Relaxed structures: CdZnO2

In CdZnO2, every Cd atom was replaced by Mg, Cu, Ge or Hg. Each began in the structure of CdZnO2, and the atoms and the lattice relaxed within its symmetry.

GeZnO2 (P3m1), unstable to distortion according to a learned potential, relaxed in PBE (doubtful):
{"group": "P3m1", "cell": {"a": 3.252, "c": 6.948}, "sites": [["Ge", "1c", "2/3", "1/3", 0.9711], ["O", "1a", 0, 0, 0.8407], ["O", "1c", "2/3", "1/3", 0.4592], ["Zn", "1a", 0, 0, 0.4897]]}

HgZnO2 (P3m1), relaxed in PBE:
{"group": "P3m1", "cell": {"a": 3.404, "c": 5.954}, "sites": [["Hg", "1c", "2/3", "1/3", 0.0251], ["O", "1a", 0, 0, 0.8299], ["O", "1c", "2/3", "1/3", 0.4009], ["Zn", "1a", 0, 0, 0.5047]]}

GeZnO2 (P3m1), held on the lattice of CdZnO2, relaxed in PBE:
{"group": "P3m1", "cell": {"a": 3.433, "c": 5.682}, "sites": [["Ge", "1c", "2/3", "1/3", 0.9927], ["O", "1a", 0, 0, 0.8507], ["O", "1c", "2/3", "1/3", 0.4261], ["Zn", "1a", 0, 0, 0.4912]]}
